Relaxed structures: In3PAs2

In In3PAs2, one P atom in 4 was replaced by C, Si or S. All runs used one cell of 24 atoms, in which the atoms and the lattice relaxed.

C substituting for P in In3PAs2 (P3m1), 1 in 4, relaxed in PBEsol (Quantum ESPRESSO):
{"group": "P3m1", "cell": {"a": 8.365, "c": 10.365}, "sites": [["As", "1b", "1/3", "2/3", 0.246], ["As", "1c", "2/3", "1/3", 0.9134], ["As", "3d", 0.1647, 0.3294, 0.9048], ["As", "3d", 0.3245, 0.1622, 0.2561], ["C", "1a", 0, 0, 0.584], ["In", "1a", 0, 0, 0.3728], ["In", "1b", "1/3", "2/3", 0.992], ["In", "1c", "2/3", "1/3", 0.6556], ["In", "3d", 0.1474, 0.2948, 0.6491], ["In", "3d", 0.3302, 0.1651, 0.0043], ["In", "3d", 0.5006, 0.0012, 0.3439], ["P", "3d", 0.0057, 0.5028, 0.5873]]}

Si substituting for P in In3PAs2 (P3m1), 1 in 4, spin-polarized, relaxed in PBEsol (Quantum ESPRESSO):
{"group": "P3m1", "cell": {"a": 8.511, "c": 10.455}, "sites": [["As", "1b", "1/3", "2/3", 0.2566], ["As", "1c", "2/3", "1/3", 0.9104], ["As", "3d", 0.1682, 0.3364, 0.9131], ["As", "3d", 0.3336, 0.1668, 0.25], ["In", "1a", 0, 0, 0.3404], ["In", "1b", "1/3", "2/3", 0.006], ["In", "1c", "2/3", "1/3", 0.6586], ["In", "3d", 0.1661, 0.3322, 0.6598], ["In", "3d", 0.3335, 0.1668, 0.9985], ["In", "3d", 0.5009, 0.0018, 0.3415], ["P", "3d", 0.001, 0.5005, 0.5851], ["Si", "1a", 0, 0, 0.5842]]}

S substituting for P in In3PAs2 (P3m1), 1 in 4, relaxed in PBEsol (Quantum ESPRESSO):
{"group": "P3m1", "cell": {"a": 8.562, "c": 10.434}, "sites": [["As", "1b", "1/3", "2/3", 0.2501], ["As", "1c", "2/3", "1/3", 0.9155], ["As", "3d", 0.1656, 0.3312, 0.9138], ["As", "3d", 0.3351, 0.1675, 0.2543], ["In", "1a", 0, 0, 0.3329], ["In", "1b", "1/3", "2/3", 0.9966], ["In", "1c", "2/3", "1/3", 0.6627], ["In", "3d", 0.0024, 0.5012, 0.3388], ["In", "3d", 0.1715, 0.3429, 0.6615], ["In", "3d", 0.3338, 0.1669, 0.0011], ["P", "3d", 0.5012, 0.0024, 0.5834], ["S", "1a", 0, 0, 0.5838]]}
